Computed properties of CsSnIClBr (Pmm2)

This crystal was modelled from CsPbI2Br (P4/mmm) by replacing Pb by Sn, then making a 2 + 2 superlattice of I and Cl (100) planes.

Method
Structure relaxed by r2SCAN in the program VASP. Relaxed separately: PBEsol (VASP) and the machine-learned potential PET-OMat-S.

Computing times, on virtual CPUs of a shared Intel Xeon server
Method | k-points | One run
r2SCAN (VASP) | 4×4×2 | 3.3 min on 2 CPUs
PBEsol (VASP) | 4×4×2 | 3.4 min on 1 CPU
PET-OMat-S | n/a | under 1 s on 1 CPU
One run is the wall time to compute the 10-atom cell from scratch, at fixed geometry with those k-points, plus any analysis of its bands, orbitals and charges, which differs between methods.

A machine-learned potential finds that this structure, once disturbed, distorts and gains at least 21 meV per atom. Spin-orbit coupling is left out of the properties listed below, though the crystal holds I. The formation energy's elemental references include the Br2 molecule and the I2 molecule.

Structure
The crystal is orthorhombic (Pmm2). Its primitive cell in fractional coordinates:
a, b, c = 5.827, 5.982, 12.012 Å; α, β, γ = 90°, 90°, 90°
Br 0.5 0 0.9817
Br 0.5 0 0.5399
Cl 0 0.5 0.9811
Cl 0 0 0.7636
I 0 0.5 0.5335
I 0 0 0.2561
Cs 0.5 0.5 0.7586
Cs 0.5 0.5 0.2001
Sn 0 0 0.9756
Sn 0 0 0.5098

Properties
Property | Method and value
Band gap (eV) | r2SCAN gives 0.70, PBEsol gives 0.53
Formation energy (eV/atom) | r2SCAN gives −1.398, PBEsol gives −1.288, PET-OMat-S gives −1.337
Volume per atom (Å³) | r2SCAN gives 41.87, PBEsol gives 40.14, PET-OMat-S gives 43.07
Harmonic-mean electron mass (m_e) | r2SCAN gives 0.220, PBEsol gives 0.269

In r2SCAN the gap is direct in this ordered cell; the valence edge is mainly Sn s and I p; the conduction edge is mainly Sn p.

Stability
At 0 K, PET-OMat-S finds it unstable, with imaginary vibration at the zone centre (down to 122i cm⁻¹).